Relaxed structures: RuRh3Ni2

In RuRh3Ni2, a fraction x of the Rh atoms was replaced by Pt. Every composition used one cell of 6 atoms with 3 of these sites, and the atoms and the lattice relaxed.

RuRh3Ni2 (C2/m), spin-polarized, relaxed in PBEsol (VASP):
{"group": "C2/m", "cell": {"a": 4.558, "b": 7.834, "c": 4.492, "beta": 109.91}, "sites": [["Ni", "4g", 0, 0.3378, 0], ["Rh", "2a", 0, 0, 0], ["Rh", "4h", 0, 0.1688, 0.5], ["Ru", "2d", 0, 0.5, 0.5]]}
